Crystal record: NbCoNi (Cmcm)

This crystal was derived from TaCoNi (Cmcm) by replacing Ta by Nb.

Method
r2SCAN: meta-GGA DFT (our DFT code), gave the structure
HSE06: hybrid DFT (our DFT code), relaxed for itself
PBEsol: plane-wave DFT (our DFT code), relaxed for itself
MACE-MPA-0: machine-learned potential, relaxed for itself

Computing times, on virtual CPUs of a shared AMD EPYC server
Method | k-points | One run
r2SCAN (our DFT code) | 11×11×8 | 91 s on 1 CPU
PBEsol (our DFT code) | 11×11×8 | 41 s on 1 CPU
SCAN+rVV10 (VASP) | 11×11×8 | not given
r2SCAN (our DFT code, second run) | 11×11×8 | 50 s on 1 CPU
HSE06 (our DFT code) | 9×9×7 | 53 s on 6 CPUs
HISS (our DFT code) | 9×9×7 | 41 s on 6 CPUs
MACE-MPA-0 | n/a | under 1 s on 1 CPU
One run is the wall time to compute the 6-atom cell from scratch, at fixed geometry with those k-points, plus any analysis of its bands, orbitals and charges, which differs between methods.

The properties listed below are for a state with no moment on Co or Ni. HSE06 tends to make a metal's bands too wide and its moments too large, so a GGA is often nearer to measurement. The density of states is a broadened average over interpolated bands, and can be 20% or more from the value at the Fermi level itself.

Structure
The crystal is orthorhombic, Cmcm (No. 63), with a = 3.868 Å, b = 8.293 Å, c = 4.790 Å. Its sites are Co 4c (0, 0.398, 1/4); Ni 4a (0, 0, 0); Nb 4c (0, 0.704, 1/4).

Properties
Formation energy (eV/atom): r2SCAN gives −0.126, HSE06 gives 0.063, PBEsol gives −0.235, MACE-MPA-0 gives −0.194
Volume per atom (Å³): r2SCAN gives 12.80, HSE06 gives 12.64, PBEsol gives 12.63, MACE-MPA-0 gives 13.15
Bulk modulus (GPa): r2SCAN gives 234, HSE06 gives 238, PBEsol gives 238, MACE-MPA-0 gives 224
Density of states at E_F (states/eV per atom): r2SCAN gives 0.75, HSE06 gives 0.43, PBEsol gives 0.78
Shear modulus (GPa): r2SCAN gives 85, HSE06 gives 90, PBEsol gives 86, MACE-MPA-0 gives 76
Debye temperature from elasticity (K): r2SCAN gives 437, HSE06 gives 448, PBEsol gives 439, MACE-MPA-0 gives 415
Highest phonon at Γ (cm⁻¹): HSE06 gives 318, PBEsol gives 323, MACE-MPA-0 gives 275

It has no band gap in r2SCAN, and the states at the Fermi level are mainly Ni d, Nb d and Co d. It has none in HSE06 or HISS either.

Stability
At 0 K, PBEsol finds no imaginary vibration at the zone centre.